Relaxed structures: SnGe6Si9

In SnGe6Si9, one Si atom in 18 (site 1 of 9) was replaced by P, Ga or Pb. All runs used one cell of 32 atoms, in which the atoms and the lattice relaxed.

SnGe6Si9 (Pm), relaxed in r2SCAN (our DFT code):
{"group": "Pm", "cell": {"a": 6.824, "b": 3.939, "c": 13.032, "beta": 90.04}, "sites": [["Ge", "1a", 0.1682, 0, 0.4608], ["Ge", "1a", 0.835, 0, 0.5319], ["Ge", "1a", 0.8371, 0, 0.7224], ["Ge", "1b", 0.3338, 0.5, 0.2162], ["Ge", "1b", 0.6665, 0.5, 0.4638], ["Ge", "1b", 0.6779, 0.5, 0.7901], ["Si", "1a", 0.1533, 0, 0.793], ["Si", "1a", 0.1624, 0, 0.2759], ["Si", "1a", 0.1644, 0, 0.974], ["Si", "1a", 0.8328, 0, 0.035], ["Si", "1a", 0.8329, 0, 0.2176], ["Si", "1b", 0.3335, 0.5, 0.5197], ["Si", "1b", 0.3337, 0.5, 0.0302], ["Si", "1b", 0.6685, 0.5, 0.9751], ["Si", "1b", 0.6712, 0.5, 0.2777], ["Sn", "1b", 0.3288, 0.5, 0.7169]]}

SnGe6Si9 (Pm), relaxed in PBEsol (our DFT code):
{"group": "Pm", "cell": {"a": 6.818, "b": 3.93, "c": 12.992, "beta": 90.06}, "sites": [["Ge", "1a", 0.3335, 0, 0.2164], ["Ge", "1a", 0.667, 0, 0.4632], ["Ge", "1a", 0.6777, 0, 0.7907], ["Ge", "1b", 0.1683, 0.5, 0.4606], ["Ge", "1b", 0.8354, 0.5, 0.5317], ["Ge", "1b", 0.837, 0.5, 0.7221], ["Si", "1a", 0.3338, 0, 0.0301], ["Si", "1a", 0.3341, 0, 0.5193], ["Si", "1a", 0.6685, 0, 0.9759], ["Si", "1a", 0.6713, 0, 0.2769], ["Si", "1b", 0.1526, 0.5, 0.7936], ["Si", "1b", 0.1615, 0.5, 0.2756], ["Si", "1b", 0.1643, 0.5, 0.9747], ["Si", "1b", 0.8329, 0.5, 0.2175], ["Si", "1b", 0.8332, 0.5, 0.035], ["Sn", "1a", 0.3288, 0, 0.7167]]}

SnGe6Si9 (Pm), relaxed in r2SCAN+SOC (our DFT code):
{"group": "Pm", "cell": {"a": 6.821, "b": 3.939, "c": 13.03, "beta": 90.04}, "sites": [["Ge", "1a", 0.1683, 0, 0.4608], ["Ge", "1a", 0.8349, 0, 0.5318], ["Ge", "1a", 0.837, 0, 0.7223], ["Ge", "1b", 0.3338, 0.5, 0.2162], ["Ge", "1b", 0.6666, 0.5, 0.4638], ["Ge", "1b", 0.678, 0.5, 0.7901], ["Si", "1a", 0.1534, 0, 0.793], ["Si", "1a", 0.1624, 0, 0.2759], ["Si", "1a", 0.1644, 0, 0.974], ["Si", "1a", 0.8327, 0, 0.0349], ["Si", "1a", 0.8328, 0, 0.2176], ["Si", "1b", 0.3334, 0.5, 0.5197], ["Si", "1b", 0.3337, 0.5, 0.0302], ["Si", "1b", 0.6685, 0.5, 0.975], ["Si", "1b", 0.6713, 0.5, 0.2777], ["Sn", "1b", 0.3287, 0.5, 0.7169]]}

SnGe6Si9 (Pm), relaxed in HSEsol (our DFT code):
{"group": "Pm", "cell": {"a": 6.784, "b": 3.912, "c": 12.952, "beta": 90.04}, "sites": [["Ge", "1a", 0.3341, 0, 0.2163], ["Ge", "1a", 0.6667, 0, 0.4641], ["Ge", "1a", 0.6778, 0, 0.7898], ["Ge", "1b", 0.1677, 0.5, 0.461], ["Ge", "1b", 0.835, 0.5, 0.5319], ["Ge", "1b", 0.837, 0.5, 0.7221], ["Si", "1a", 0.3334, 0, 0.5198], ["Si", "1a", 0.3336, 0, 0.0302], ["Si", "1a", 0.6684, 0, 0.975], ["Si", "1a", 0.671, 0, 0.2779], ["Si", "1b", 0.1537, 0.5, 0.7926], ["Si", "1b", 0.1625, 0.5, 0.2759], ["Si", "1b", 0.1641, 0.5, 0.974], ["Si", "1b", 0.8327, 0.5, 0.0349], ["Si", "1b", 0.8328, 0.5, 0.2177], ["Sn", "1a", 0.3294, 0, 0.7168]]}

SnGe6Si9 (Pm), relaxed in LDA (CP2K):
{"group": "Pm", "cell": {"a": 6.741, "b": 3.89, "c": 12.861, "beta": 90.04}, "sites": [["Ge", "1a", 0.1678, 0, 0.4614], ["Ge", "1a", 0.8348, 0, 0.5317], ["Ge", "1a", 0.8365, 0, 0.7219], ["Ge", "1b", 0.3337, 0.5, 0.2165], ["Ge", "1b", 0.6669, 0.5, 0.4641], ["Ge", "1b", 0.6779, 0.5, 0.7894], ["Si", "1a", 0.1535, 0, 0.7922], ["Si", "1a", 0.1624, 0, 0.2762], ["Si", "1a", 0.1645, 0, 0.9739], ["Si", "1a", 0.8328, 0, 0.0347], ["Si", "1a", 0.8329, 0, 0.2177], ["Si", "1b", 0.3336, 0.5, 0.5204], ["Si", "1b", 0.3339, 0.5, 0.0302], ["Si", "1b", 0.6685, 0.5, 0.9747], ["Si", "1b", 0.671, 0.5, 0.2778], ["Sn", "1b", 0.3293, 0.5, 0.7173]]}

P substituting for Si (site 1 of 9) in SnGe6Si9 (Pm), 1 in 18, relaxed in r2SCAN (our DFT code):
32
Lattice="-6.8427 3.9364 -0.0002 6.8427 3.9364 0.0002 -0.0004 -3.9364 -12.9676" pbc="T T T"
P 2.273 -1.968 -12.684
Si -1.132 -0.01 -12.63
Si 5.711 0.01 -12.63
Si 2.271 1.968 -12.646
Si -1.047 -0.009 -10.287
Ge -4.627 1.968 -10.274
Ge 2.215 1.968 -10.252
Si -1.047 3.946 -10.287
Ge 1.116 0.004 -9.393
Ge 1.116 3.933 -9.393
Sn -2.238 1.968 -9.316
Sn 4.592 1.968 -9.285
Ge 1.136 -0.01 -6.9
Ge 1.136 3.946 -6.9
Si -2.285 1.968 -6.738
Si 4.561 1.968 -6.722
Ge -1.146 0.001 -5.973
Ge -4.556 1.968 -5.999
Ge 2.28 1.968 -6.015
Ge -1.146 3.936 -5.973
Si -1.111 0 -3.56
Si -4.597 1.968 -3.575
Si 2.243 1.968 -3.586
Si -1.111 3.936 -3.56
Si 1.138 0.005 -2.811
Ge -2.288 1.968 -2.806
Ge 4.549 1.968 -2.8
Si 1.138 3.932 -2.811
Si -2.29 1.968 -0.395
Si -5.719 3.928 -0.446
Si 1.123 3.945 -0.446
Si -2.265 5.905 -0.386

P substituting for Si (site 1 of 9) in SnGe6Si9 (Pm), 1 in 18, relaxed in PBEsol (our DFT code):
32
Lattice="-6.8356 3.9297 0.0011 6.8356 3.9297 -0.0011 0.0021 -3.9297 -12.9162" pbc="T T T"
P 2.272 -1.965 -12.642
Si -1.127 -0.015 -12.587
Si 5.709 0.015 -12.589
Si 2.277 1.965 -12.619
Si -1.045 -0.014 -10.251
Si -1.045 3.944 -10.251
Ge -4.618 1.965 -10.24
Ge 2.214 1.965 -10.226
Ge 1.115 0.004 -9.358
Ge 1.115 3.926 -9.358
Sn -2.233 1.965 -9.276
Sn 4.58 1.965 -9.242
Ge 1.137 -0.013 -6.875
Ge 1.137 3.943 -6.875
Si -2.287 1.965 -6.704
Si 4.555 1.965 -6.686
Ge -4.552 1.965 -5.959
Ge 2.274 1.965 -5.991
Ge -1.139 0.003 -5.948
Ge -1.139 3.927 -5.948
Si 2.238 1.965 -3.57
Si -1.104 0.002 -3.54
Si -4.595 1.965 -3.537
Si -1.104 3.928 -3.54
Si 1.137 0.01 -2.799
Ge -2.283 1.965 -2.799
Ge 4.542 1.965 -2.797
Si 1.137 3.919 -2.799
Si -2.283 1.965 -0.395
Si -5.708 3.931 -0.439
Si 1.127 3.928 -0.44
Si -2.268 5.894 -0.381

P substituting for Si (site 1 of 9) in SnGe6Si9 (Pm), 1 in 18, relaxed in r2SCAN+SOC (our DFT code):
32
Lattice="-6.8403 3.9367 -0.0001 6.8403 3.9367 0.0001 -0.0002 -3.9367 -12.9659" pbc="T T T"
P 2.273 -1.968 -12.682
Si -1.131 -0.009 -12.628
Si 5.709 0.009 -12.628
Si 2.27 1.968 -12.644
Si -1.048 -0.008 -10.285
Ge -4.626 1.968 -10.273
Ge 2.216 1.968 -10.25
Si -1.048 3.945 -10.285
Ge 1.115 0.005 -9.391
Ge 1.115 3.932 -9.391
Sn -2.238 1.968 -9.314
Sn 4.592 1.968 -9.284
Ge 1.136 -0.009 -6.899
Ge 1.136 3.946 -6.899
Si -2.285 1.968 -6.737
Si 4.559 1.968 -6.722
Ge -1.145 0.001 -5.973
Ge -4.555 1.968 -5.999
Ge 2.279 1.968 -6.014
Ge -1.145 3.936 -5.973
Si -1.11 0 -3.56
Si -4.595 1.968 -3.575
Si 2.243 1.968 -3.585
Si -1.11 3.937 -3.56
Si 1.138 0.004 -2.811
Ge -2.287 1.968 -2.806
Ge 4.547 1.968 -2.8
Si 1.138 3.933 -2.811
Si -2.289 1.968 -0.395
Si -5.716 3.927 -0.445
Si 1.124 3.946 -0.445
Si -2.264 5.905 -0.387

P substituting for Si (site 1 of 9) in SnGe6Si9 (Pm), 1 in 18, relaxed in LDA (CP2K):
32
Lattice="-6.7611 3.8895 0.0007 6.7611 3.8895 -0.0007 0.0012 -3.8895 -12.7836" pbc="T T T"
P 2.247 -1.945 -12.496
Si 2.249 1.945 -12.474
Si -1.12 -0.017 -12.446
Si 5.642 0.017 -12.446
Si -1.038 -0.014 -10.126
Ge -4.57 1.945 -10.113
Ge 2.191 1.945 -10.103
Si -1.038 3.904 -10.126
Ge 1.108 0.004 -9.257
Ge 1.108 3.885 -9.257
Sn -2.21 1.945 -9.192
Sn 4.531 1.945 -9.155
Ge 1.127 -0.012 -6.802
Ge 1.127 3.902 -6.802
Si -2.259 1.945 -6.65
Si 4.509 1.945 -6.631
Ge -1.125 0.003 -5.898
Ge -4.503 1.945 -5.91
Ge 2.25 1.945 -5.941
Ge -1.125 3.887 -5.898
Si -1.098 0.003 -3.514
Si -4.542 1.945 -3.512
Si 2.217 1.945 -3.545
Si -1.098 3.886 -3.514
Si 1.123 0.011 -2.775
Ge -2.258 1.945 -2.771
Ge 4.493 1.945 -2.771
Si 1.123 3.878 -2.775
Si -2.261 1.945 -0.392
Si -5.652 3.89 -0.434
Si 1.109 3.889 -0.434
Si -2.239 5.834 -0.38

Ga substituting for Si (site 1 of 9) in SnGe6Si9 (Pm), 1 in 18, relaxed in r2SCAN (our DFT code):
32
Lattice="-6.8197 3.9372 0.0054 6.8197 3.9372 -0.0054 0.0102 -3.9372 -13.0812" pbc="T T T"
Ga 2.268 -1.969 -12.784
Si -1.088 0.016 -12.762
Si 5.732 -0.016 -12.767
Si 2.251 1.969 -12.784
Si -1.027 0.008 -10.4
Ge -4.641 1.969 -10.356
Ge 2.187 1.969 -10.367
Si -1.027 3.929 -10.4
Ge 1.124 -0.003 -9.41
Sn -2.259 1.969 -9.363
Sn 4.577 1.969 -9.386
Ge 1.124 3.94 -9.41
Ge 1.126 0.012 -6.939
Ge 1.126 3.926 -6.939
Si -2.264 1.969 -6.799
Si 4.548 1.969 -6.808
Ge -4.54 1.969 -6.062
Ge -1.148 0 -6.014
Ge 2.283 1.969 -6.034
Ge -1.148 3.937 -6.014
Si -1.107 -0.003 -3.609
Si -4.574 1.969 -3.64
Si 2.249 1.969 -3.608
Si -1.107 3.94 -3.609
Si 1.138 -0.013 -2.845
Ge -2.275 1.969 -2.817
Ge 4.558 1.969 -2.809
Si 1.138 3.95 -2.845
Si -5.677 3.924 -0.471
Si 1.143 3.95 -0.476
Si -2.27 1.969 -0.385
Si -2.257 5.906 -0.388

Ga substituting for Si (site 1 of 9) in SnGe6Si9 (Pm), 1 in 18, relaxed in PBEsol (our DFT code):
32
Lattice="-6.8068 3.9312 0.005 6.8068 3.9312 -0.005 0.0094 -3.9312 -13.0522" pbc="T T T"
Ga 2.261 -1.966 -12.764
Si 2.246 1.966 -12.764
Si -1.085 0.017 -12.74
Si 5.721 -0.017 -12.745
Si -1.024 0.009 -10.382
Ge 2.18 1.966 -10.351
Si -1.024 3.923 -10.382
Ge -4.635 1.966 -10.342
Ge 1.123 -0.003 -9.385
Sn 4.568 1.966 -9.366
Ge 1.123 3.934 -9.385
Sn -2.256 1.966 -9.344
Ge 1.123 0.013 -6.921
Ge 1.123 3.918 -6.921
Si -2.259 1.966 -6.785
Si 4.539 1.966 -6.794
Ge -1.148 0 -5.998
Ge -4.532 1.966 -6.049
Ge 2.279 1.966 -6.013
Ge -1.148 3.932 -5.998
Si -1.106 -0.003 -3.596
Si -4.566 1.966 -3.63
Si 2.245 1.966 -3.593
Si -1.106 3.934 -3.596
Si 1.136 -0.013 -2.84
Ge -2.272 1.966 -2.808
Ge 4.55 1.966 -2.797
Si 1.136 3.944 -2.84
Si -5.664 3.919 -0.471
Si 1.142 3.943 -0.476
Si -2.265 1.966 -0.379
Si -2.255 5.897 -0.38

Ga substituting for Si (site 1 of 9) in SnGe6Si9 (Pm), 1 in 18, relaxed in r2SCAN+SOC (our DFT code):
32
Lattice="-6.8168 3.9368 0.0054 6.8168 3.9368 -0.0054 0.0104 -3.9368 -13.0837" pbc="T T T"
Ga 2.266 -1.968 -12.784
Si -1.088 0.016 -12.764
Si 5.729 -0.016 -12.769
Si 2.25 1.968 -12.786
Si -1.025 0.007 -10.403
Ge -4.637 1.968 -10.357
Ge 2.185 1.968 -10.37
Si -1.025 3.93 -10.403
Ge 1.124 -0.003 -9.41
Sn -2.255 1.968 -9.365
Sn 4.575 1.968 -9.387
Ge 1.124 3.94 -9.41
Ge 1.125 0.012 -6.94
Ge 1.125 3.925 -6.94
Si -2.263 1.968 -6.802
Si 4.547 1.968 -6.811
Ge -4.538 1.968 -6.063
Ge -1.148 0 -6.015
Ge 2.282 1.968 -6.034
Ge -1.148 3.937 -6.015
Si -1.108 -0.003 -3.61
Si -4.572 1.968 -3.641
Si 2.248 1.968 -3.61
Si -1.108 3.94 -3.61
Si 1.138 -0.013 -2.846
Ge -2.274 1.968 -2.817
Ge 4.557 1.968 -2.809
Si 1.138 3.95 -2.846
Si -5.674 3.924 -0.472
Si 1.143 3.95 -0.477
Si -2.269 1.968 -0.386
Si -2.257 5.905 -0.389

Ga substituting for Si (site 1 of 9) in SnGe6Si9 (Pm), 1 in 18, relaxed in LDA (CP2K):
32
Lattice="-6.7351 3.8899 0.0049 6.7351 3.8899 -0.0049 0.0093 -3.8899 -12.9137" pbc="T T T"
Ga 2.237 -1.945 -12.609
Si -1.076 0.017 -12.595
Si 5.659 -0.017 -12.6
Si 2.222 1.945 -12.613
Si -1.018 0.007 -10.255
Si -1.018 3.883 -10.255
Ge -4.58 1.945 -10.215
Ge 2.159 1.945 -10.224
Ge 1.113 -0.004 -9.284
Sn 4.516 1.945 -9.271
Ge 1.113 3.894 -9.284
Sn -2.232 1.945 -9.249
Ge 1.113 0.012 -6.85
Ge 1.113 3.878 -6.85
Si -2.235 1.945 -6.724
Si 4.491 1.945 -6.732
Ge -4.486 1.945 -5.993
Ge 2.253 1.945 -5.961
Ge -1.132 0 -5.944
Ge -1.132 3.89 -5.944
Si -1.096 -0.002 -3.567
Si -4.515 1.945 -3.6
Si 2.223 1.945 -3.565
Si -1.096 3.892 -3.567
Si 1.124 -0.013 -2.811
Ge -2.247 1.945 -2.782
Ge 4.503 1.945 -2.773
Si 1.124 3.903 -2.811
Si -5.605 3.878 -0.463
Si 1.13 3.901 -0.468
Si -2.242 1.945 -0.379
Si -2.233 5.835 -0.382

Pb substituting for Si (site 1 of 9) in SnGe6Si9 (Pm), 1 in 18, relaxed in r2SCAN (our DFT code):
32
Lattice="-6.8781 3.9716 0.0057 6.8781 3.9716 -0.0057 0.0108 -3.9716 -13.1291" pbc="T T T"
Pb 2.287 -1.986 -12.756
Si -1.104 0.007 -12.8
Si 5.774 -0.007 -12.805
Si 2.286 1.986 -12.817
Si -1.042 -0.004 -10.42
Ge 2.219 1.986 -10.384
Si -1.042 3.975 -10.42
Ge -4.667 1.986 -10.111
Ge 1.106 0.037 -9.433
Sn -2.211 1.986 -9.392
Sn 4.621 1.986 -9.433
Ge 1.106 3.934 -9.433
Ge 1.127 0.025 -6.948
Ge 1.127 3.947 -6.948
Si -2.275 1.986 -6.82
Si 4.585 1.986 -6.838
Ge -4.579 1.986 -6.124
Ge 2.308 1.986 -6.056
Ge -1.167 -0.001 -6.049
Ge -1.167 3.973 -6.049
Si -4.609 1.986 -3.689
Si -1.12 0.002 -3.643
Si 2.272 1.986 -3.62
Si -1.12 3.969 -3.643
Si 1.143 -0.02 -2.901
Ge -2.297 1.986 -2.851
Ge 4.61 1.986 -2.862
Si 1.143 3.991 -2.901
Si -5.794 3.839 -0.529
Si 1.084 4.104 -0.535
Si -2.288 1.986 -0.411
Si -2.145 5.957 -0.445

Pb substituting for Si (site 1 of 9) in SnGe6Si9 (Pm), 1 in 18, relaxed in PBEsol (our DFT code):
32
Lattice="-6.8741 3.96 0.006 6.8741 3.96 -0.006 0.0114 -3.96 -13.0843" pbc="T T T"
Si -1.1 0.002 -12.761
Si 5.774 -0.002 -12.767
Si 2.292 1.98 -12.782
Pb 2.285 -1.98 -12.746
Si -1.034 -0.005 -10.392
Ge 2.219 1.98 -10.359
Si -1.034 3.965 -10.392
Ge -4.661 1.98 -10.099
Ge 1.107 0.039 -9.394
Sn -2.211 1.98 -9.357
Sn 4.615 1.98 -9.397
Ge 1.107 3.921 -9.394
Ge 1.124 0.027 -6.919
Ge 1.124 3.933 -6.919
Si -2.275 1.98 -6.792
Si 4.576 1.98 -6.812
Ge -4.576 1.98 -6.101
Ge -1.167 -0.004 -6.022
Ge 2.306 1.98 -6.017
Ge -1.167 3.964 -6.022
Si -4.606 1.98 -3.672
Si -1.117 0.001 -3.623
Si 2.271 1.98 -3.584
Si -1.117 3.959 -3.623
Si 1.138 -0.028 -2.895
Si 1.138 3.988 -2.895
Ge -2.297 1.98 -2.842
Ge 4.614 1.98 -2.848
Si -5.801 3.812 -0.536
Si 1.073 4.108 -0.542
Si -2.287 1.98 -0.402
Si -2.127 5.94 -0.44

Pb substituting for Si (site 1 of 9) in SnGe6Si9 (Pm), 1 in 18, relaxed in r2SCAN+SOC (our DFT code):
32
Lattice="-6.8772 3.9689 0.0056 6.8772 3.9689 -0.0056 0.0107 -3.9689 -13.1239" pbc="T T T"
Pb 2.287 -1.984 -12.759
Si -1.104 0.007 -12.794
Si 5.773 -0.007 -12.799
Si 2.287 1.984 -12.812
Si -1.042 -0.004 -10.415
Ge 2.218 1.984 -10.38
Si -1.042 3.973 -10.415
Ge -4.665 1.984 -10.118
Ge 1.106 0.036 -9.429
Sn -2.213 1.984 -9.388
Sn 4.619 1.984 -9.428
Ge 1.106 3.933 -9.429
Ge 1.127 0.024 -6.946
Ge 1.127 3.945 -6.946
Si -2.276 1.984 -6.817
Si 4.584 1.984 -6.835
Ge -4.578 1.984 -6.12
Ge 2.307 1.984 -6.053
Ge -1.166 -0.001 -6.046
Ge -1.166 3.97 -6.046
Si -4.609 1.984 -3.686
Si -1.119 0.002 -3.641
Si 2.272 1.984 -3.616
Si -1.119 3.967 -3.641
Si 1.142 -0.021 -2.898
Ge 4.61 1.984 -2.861
Si 1.142 3.99 -2.898
Ge -2.296 1.984 -2.85
Si -5.794 3.836 -0.528
Si 1.083 4.102 -0.533
Si -2.288 1.984 -0.41
Si -2.145 5.953 -0.444

Pb substituting for Si (site 1 of 9) in SnGe6Si9 (Pm), 1 in 18, relaxed in HSEsol (our DFT code):
32
Lattice="-6.8283 3.9458 0.0047 6.8283 3.9458 -0.0047 0.009 -3.9458 -13.0414" pbc="T T T"
Pb 2.269 -1.973 -12.667
Si -1.101 0.003 -12.713
Si 5.727 -0.003 -12.718
Si 2.265 1.973 -12.728
Si -1.039 -0.003 -10.345
Ge 2.205 1.973 -10.31
Si -1.039 3.949 -10.345
Ge -4.635 1.973 -10.047
Ge 1.099 0.039 -9.368
Sn 4.588 1.973 -9.368
Ge 1.099 3.907 -9.368
Sn -2.199 1.973 -9.33
Ge 1.119 0.025 -6.904
Ge 1.119 3.921 -6.904
Si -2.257 1.973 -6.778
Si 4.553 1.973 -6.794
Ge -4.547 1.973 -6.09
Ge -1.156 -0.001 -6.011
Ge 2.289 1.973 -6.019
Ge -1.156 3.947 -6.011
Si -4.573 1.973 -3.67
Si -1.114 0.002 -3.618
Si 2.256 1.973 -3.597
Si -1.114 3.944 -3.618
Si 1.137 -0.02 -2.883
Si 1.137 3.966 -2.883
Ge -2.281 1.973 -2.834
Ge 4.573 1.973 -2.842
Si -5.75 3.823 -0.522
Si 1.078 4.069 -0.527
Si -2.277 1.973 -0.41
Si -2.133 5.919 -0.438

Pb substituting for Si (site 1 of 9) in SnGe6Si9 (Pm), 1 in 18, relaxed in LDA (CP2K):
32
Lattice="-6.7921 3.9167 0.0049 6.7921 3.9167 -0.0049 0.0094 -3.9167 -12.9439" pbc="T T T"
Pb 2.252 -1.958 -12.586
Si -1.094 0.007 -12.615
Si 5.698 -0.007 -12.62
Si 2.265 1.958 -12.628
Si -1.031 -0.005 -10.263
Si -1.031 3.922 -10.263
Ge 2.188 1.958 -10.228
Ge -4.603 1.958 -9.996
Ge 1.097 0.03 -9.296
Sn -2.191 1.958 -9.264
Sn 4.554 1.958 -9.301
Ge 1.097 3.887 -9.296
Ge 1.114 0.021 -6.851
Ge 1.114 3.895 -6.851
Si -2.248 1.958 -6.732
Si 4.524 1.958 -6.749
Ge -1.148 -0.003 -5.969
Ge -4.522 1.958 -6.039
Ge 2.275 1.958 -5.973
Ge -1.148 3.919 -5.969
Si -1.106 0.003 -3.592
Si -4.552 1.958 -3.636
Si 2.248 1.958 -3.566
Si -1.106 3.913 -3.592
Si 1.128 -0.02 -2.86
Si 1.128 3.937 -2.86
Ge -2.27 1.958 -2.812
Ge 4.556 1.958 -2.823
Si -5.72 3.788 -0.515
Si 1.072 4.046 -0.52
Si -2.257 1.958 -0.401
Si -2.133 5.875 -0.435
